Relaxed structures: WMoSe2Te2

In WMoSe2Te2, every Mo atom was replaced by V, Nb or Ta. Each began in the structure of WMoSe2Te2, and the atoms and the lattice relaxed within its symmetry.

WVSe2Te2 (P3m1), spin-polarized, relaxed in rev-vdW-DF2 (VASP):
{"group": "P3m1", "cell": {"a": 3.433, "c": 26.759}, "sites": [["Se", "1b", "1/3", "2/3", 0.4395], ["Se", "1b", "1/3", "2/3", 0.8074], ["Se", "1c", "2/3", "1/3", 0.1888], ["Se", "1c", "2/3", "1/3", 0.692], ["Te", "1b", "1/3", "2/3", 0.3086], ["Te", "1b", "1/3", "2/3", 0.9322], ["Te", "1c", "2/3", "1/3", 0.064], ["Te", "1c", "2/3", "1/3", 0.5612], ["V", "1b", "1/3", "2/3", 0.1329], ["V", "1c", "2/3", "1/3", 0.8632], ["W", "1b", "1/3", "2/3", 0.6314], ["W", "1c", "2/3", "1/3", 0.3788]]}

WNbSe2Te2 (P3m1), relaxed in rev-vdW-DF2 (VASP):
{"group": "P3m1", "cell": {"a": 3.485, "c": 26.984}, "sites": [["Nb", "1b", "1/3", "2/3", 0.1338], ["Nb", "1c", "2/3", "1/3", 0.8628], ["Se", "1b", "1/3", "2/3", 0.44], ["Se", "1b", "1/3", "2/3", 0.8024], ["Se", "1c", "2/3", "1/3", 0.1944], ["Se", "1c", "2/3", "1/3", 0.6883], ["Te", "1b", "1/3", "2/3", 0.3118], ["Te", "1b", "1/3", "2/3", 0.9351], ["Te", "1c", "2/3", "1/3", 0.0618], ["Te", "1c", "2/3", "1/3", 0.5601], ["W", "1b", "1/3", "2/3", 0.6289], ["W", "1c", "2/3", "1/3", 0.3806]]}

WTaSe2Te2 (P3m1), relaxed in rev-vdW-DF2 (VASP):
{"group": "P3m1", "cell": {"a": 3.488, "c": 27.004}, "sites": [["Se", "1b", "1/3", "2/3", 0.4401], ["Se", "1b", "1/3", "2/3", 0.8029], ["Se", "1c", "2/3", "1/3", 0.1936], ["Se", "1c", "2/3", "1/3", 0.6883], ["Ta", "1b", "1/3", "2/3", 0.1332], ["Ta", "1c", "2/3", "1/3", 0.8633], ["Te", "1b", "1/3", "2/3", 0.312], ["Te", "1b", "1/3", "2/3", 0.9352], ["Te", "1c", "2/3", "1/3", 0.0615], ["Te", "1c", "2/3", "1/3", 0.5603], ["W", "1b", "1/3", "2/3", 0.629], ["W", "1c", "2/3", "1/3", 0.3807]]}

WVSe2Te2 (P3m1), held on the lattice of WMoSe2Te2, spin-polarized, relaxed in rev-vdW-DF2 (VASP):
{"group": "P3m1", "cell": {"a": 3.419, "c": 27.14}, "sites": [["Se", "1b", "1/3", "2/3", 0.4388], ["Se", "1b", "1/3", "2/3", 0.8077], ["Se", "1c", "2/3", "1/3", 0.1885], ["Se", "1c", "2/3", "1/3", 0.6914], ["Te", "1b", "1/3", "2/3", 0.3092], ["Te", "1b", "1/3", "2/3", 0.9313], ["Te", "1c", "2/3", "1/3", 0.0649], ["Te", "1c", "2/3", "1/3", 0.562], ["V", "1b", "1/3", "2/3", 0.1331], ["V", "1c", "2/3", "1/3", 0.863], ["W", "1b", "1/3", "2/3", 0.6315], ["W", "1c", "2/3", "1/3", 0.3786]]}
